Relaxed structures: Ba2ZrTiO6

Biaxial strain was applied to Ba2ZrTiO6 in the (001) plane. Positive strain is tensile. The atoms and the rest of the lattice relaxed, so that the only stress is the imposed one.

Ba2ZrTiO6 (P4/mmm), -3% biaxial strain in the (001) plane, relaxed in PBEsol (VASP):
{"group": "P4/mmm", "cell": {"a": 3.982, "c": 8.297}, "sites": [["Ba", "2h", 0.5, 0.5, 0.24], ["O", "2e", 0, 0.5, 0.5], ["O", "2f", 0, 0.5, 0], ["O", "2g", 0, 0, 0.2384], ["Ti", "1a", 0, 0, 0], ["Zr", "1b", 0, 0, 0.5]]}

Ba2ZrTiO6 (P4/mmm), -1.5% biaxial strain in the (001) plane, relaxed in PBEsol (VASP):
{"group": "P4/mmm", "cell": {"a": 4.044, "c": 8.216}, "sites": [["Ba", "2h", 0.5, 0.5, 0.2398], ["O", "2e", 0, 0.5, 0.5], ["O", "2f", 0, 0.5, 0], ["O", "2g", 0, 0, 0.2384], ["Ti", "1a", 0, 0, 0], ["Zr", "1b", 0, 0, 0.5]]}

Ba2ZrTiO6 (P4/mmm), +1.5% biaxial strain in the (001) plane, relaxed in PBEsol (VASP):
{"group": "P4/mmm", "cell": {"a": 4.167, "c": 8.073}, "sites": [["Ba", "2h", 0.5, 0.5, 0.2395], ["O", "2e", 0, 0.5, 0.5], ["O", "2f", 0, 0.5, 0], ["O", "2g", 0, 0, 0.2383], ["Ti", "1a", 0, 0, 0], ["Zr", "1b", 0, 0, 0.5]]}

Ba2ZrTiO6 (P4/mmm), +3% biaxial strain in the (001) plane, relaxed in PBEsol (VASP):
{"group": "P4/mmm", "cell": {"a": 4.229, "c": 8.013}, "sites": [["Ba", "2h", 0.5, 0.5, 0.2394], ["O", "2e", 0, 0.5, 0.5], ["O", "2f", 0, 0.5, 0], ["O", "2g", 0, 0, 0.2383], ["Ti", "1a", 0, 0, 0], ["Zr", "1b", 0, 0, 0.5]]}

Ba2ZrTiO6 (P4/mmm), +3% biaxial strain in the (001) plane, other dimensions held, relaxed in PBEsol (VASP):
{"group": "P4/mmm", "cell": {"a": 4.229, "c": 8.141}, "sites": [["Ba", "2h", 0.5, 0.5, 0.2387], ["O", "2e", 0, 0.5, 0.5], ["O", "2f", 0, 0.5, 0], ["O", "2g", 0, 0, 0.238], ["Ti", "1a", 0, 0, 0], ["Zr", "1b", 0, 0, 0.5]]}
